Relaxed structures: Ca8Sb5P

One point defect at a time was put into Ca8Sb5P: Sb vacancy (site 1 of 2); Sb vacancy (site 2 of 2); Sb interstitial. The perfect cell has 28 atoms. Its lattice was held, and the atoms relaxed.

Ca8Sb5P (I-4), relaxed in r2SCAN (VASP):
{"group": "I-4", "cell": {"a": 9.328, "c": 9.447}, "sites": [["Ca", "8g", 0.069, 0.194, 0.6989], ["Ca", "8g", 0.0744, 0.3288, 0.0433], ["P", "2d", 0, 0.5, 0.75], ["Sb", "2a", 0, 0, 0], ["Sb", "8g", 0.1225, 0.2519, 0.371]]}

Ca8Sb5P (I-4), relaxed in PBEsol (VASP):
{"group": "I-4", "cell": {"a": 9.208, "c": 9.324}, "sites": [["Ca", "8g", 0.07, 0.1934, 0.6984], ["Ca", "8g", 0.0741, 0.3293, 0.0412], ["P", "2d", 0, 0.5, 0.75], ["Sb", "2a", 0, 0, 0], ["Sb", "8g", 0.1214, 0.2518, 0.3695]]}

A neutral Sb vacancy (site 1 of 2) in Ca8Sb5P (I-4), 28-atom cell, relaxed in r2SCAN (VASP):
{"group": "P-4", "cell": {"a": 9.328, "c": 9.447}, "sites": [["Ca", "4h", 0.0751, 0.2034, 0.6737], ["Ca", "4h", 0.08, 0.3418, 0.0356], ["Ca", "4h", 0.1743, 0.5649, 0.4472], ["Ca", "4h", 0.3063, 0.5701, 0.7973], ["P", "2g", 0, 0.5, 0.7354], ["Sb", "1d", 0.5, 0.5, 0.5], ["Sb", "4h", 0.118, 0.2436, 0.351], ["Sb", "4h", 0.2424, 0.6395, 0.1214]]}

A neutral Sb vacancy (site 1 of 2) in Ca8Sb5P (I-4), 28-atom cell, relaxed in PBEsol (VASP):
{"group": "P-4", "cell": {"a": 9.208, "c": 9.324}, "sites": [["Ca", "4h", 0.0764, 0.2026, 0.6738], ["Ca", "4h", 0.0781, 0.3396, 0.0324], ["Ca", "4h", 0.1739, 0.565, 0.4501], ["Ca", "4h", 0.3083, 0.5716, 0.7988], ["P", "2g", 0, 0.5, 0.7369], ["Sb", "1d", 0.5, 0.5, 0.5], ["Sb", "4h", 0.1173, 0.2437, 0.3501], ["Sb", "4h", 0.2435, 0.636, 0.1238]]}

A neutral Sb vacancy (site 2 of 2) in Ca8Sb5P (I-4), 28-atom cell, relaxed in r2SCAN (VASP):
27
Lattice="0 9.3285 0 9.3285 0 0 0 0 -9.4474" pbc="T T T"
Sb 9.277 0.13 -9.266
Ca 8.559 3.2 -9.297
Ca 0.738 6.383 -8.838
Sb 2.098 3.475 -8.163
Sb 7.065 5.732 -8.198
Ca 5.116 2.936 -7.692
Ca 4.128 6.538 -7.522
P 4.885 0.088 -7.045
Ca 2.058 0.541 -6.708
Ca 7.628 8.583 -6.612
Sb 1.305 6.989 -5.848
Ca 1.841 4.025 -5.081
Ca 7.858 5.475 -5.096
Sb 4.893 4.555 -4.791
Ca 5.103 1.504 -4.254
Ca 4.026 7.564 -4.175
Sb 2.108 1.115 -3.653
Sb 7.027 8.287 -3.551
Ca 0.634 7.508 -2.798
Ca 8.557 1.685 -2.745
P 9.258 4.549 -2.586
Ca 6.408 5.326 -1.915
Ca 2.804 4.02 -1.794
Sb 5.676 2.35 -1.251
Sb 3.484 6.979 -1.135
Ca 2.945 0.681 -0.633
Ca 6.252 8.705 -0.386

A neutral Sb vacancy (site 2 of 2) in Ca8Sb5P (I-4), 28-atom cell, relaxed in PBEsol (VASP):
27
Lattice="0 9.2084 0 9.2084 0 0 0 0 -9.3236" pbc="T T T"
Sb 9.164 0.111 -9.171
Ca 8.46 3.139 -9.152
Ca 0.715 6.28 -8.76
Sb 2.099 3.445 -8.06
Sb 6.959 5.655 -8.081
Ca 5.076 2.894 -7.579
Ca 4.047 6.435 -7.428
P 4.815 0.074 -6.951
Ca 2.017 0.547 -6.627
Ca 7.54 8.483 -6.513
Sb 1.263 6.904 -5.782
Ca 1.799 3.973 -5.013
Ca 7.754 5.387 -5.028
Sb 4.817 4.501 -4.712
Ca 5.044 1.479 -4.21
Ca 3.965 7.481 -4.143
Sb 2.083 1.097 -3.598
Sb 6.927 8.172 -3.491
Ca 0.624 7.425 -2.755
Ca 8.44 1.687 -2.73
P 9.15 4.51 -2.522
Ca 6.337 5.27 -1.881
Ca 2.78 3.967 -1.784
Sb 5.613 2.32 -1.24
Sb 3.452 6.894 -1.131
Ca 2.924 0.68 -0.605
Ca 6.171 8.583 -0.367

A neutral Sb interstitial in Ca8Sb5P (I-4), 28-atom cell, relaxed in r2SCAN (VASP):
29
Lattice="0 9.3285 0 9.3285 0 0 0 0 -9.4474" pbc="T T T"
Ca 8.66 3.094 -9.077
Ca 0.607 6.363 -9.058
Sb 6.951 5.805 -8.361
Sb 2.352 3.577 -8.309
Ca 5.394 3.122 -7.677
Ca 3.903 6.439 -7.633
Sb 4.632 0.141 -7.176
Ca 1.607 0.79 -6.693
Ca 7.708 8.644 -6.727
Sb 8.185 2.318 -5.998
Sb 1.103 7.086 -5.958
P 5.785 6.939 -5.373
Ca 1.665 4.075 -5.287
Ca 7.926 5.23 -5.234
Sb 4.7 4.756 -4.645
Ca 5.425 1.701 -4.354
Ca 3.569 7.987 -4.176
Sb 2.375 1.467 -3.648
Sb 6.801 8.271 -3.473
Ca 8.732 1.97 -2.911
Ca 0.497 7.556 -2.853
P 9.262 4.77 -2.417
Ca 2.769 4.185 -1.9
Ca 6.433 5.338 -1.939
Sb 5.82 2.338 -1.278
Sb 3.398 7.123 -1.223
Ca 2.943 0.835 -0.62
Ca 6.166 8.625 -0.428
Sb 9.223 0.053 -0.2

A neutral Sb interstitial in Ca8Sb5P (I-4), 28-atom cell, relaxed in PBEsol (VASP):
29
Lattice="0 9.2084 0 9.2084 0 0 0 0 -9.3236" pbc="T T T"
Ca 8.542 3.051 -8.966
Ca 0.588 6.267 -8.96
Sb 2.323 3.499 -8.19
Sb 6.847 5.739 -8.218
Ca 5.329 3.076 -7.544
Ca 3.806 6.318 -7.546
Sb 4.597 0.104 -7.06
Ca 7.666 8.568 -6.659
Ca 1.606 0.775 -6.596
Sb 8.087 2.311 -5.921
Sb 1.097 6.987 -5.892
P 5.714 6.916 -5.428
Ca 1.643 4.019 -5.203
Ca 7.815 5.188 -5.116
Sb 4.643 4.709 -4.604
Ca 5.344 1.687 -4.288
Ca 3.545 7.849 -4.107
Sb 2.33 1.419 -3.592
Sb 6.736 8.188 -3.455
Ca 8.595 1.935 -2.871
Ca 0.504 7.475 -2.826
P 9.136 4.71 -2.354
Ca 2.743 4.111 -1.872
Ca 6.325 5.293 -1.907
Sb 5.713 2.33 -1.247
Sb 3.364 7.014 -1.199
Ca 2.9 0.804 -0.605
Ca 6.089 8.526 -0.434
Sb 9.102 0.049 -0.201
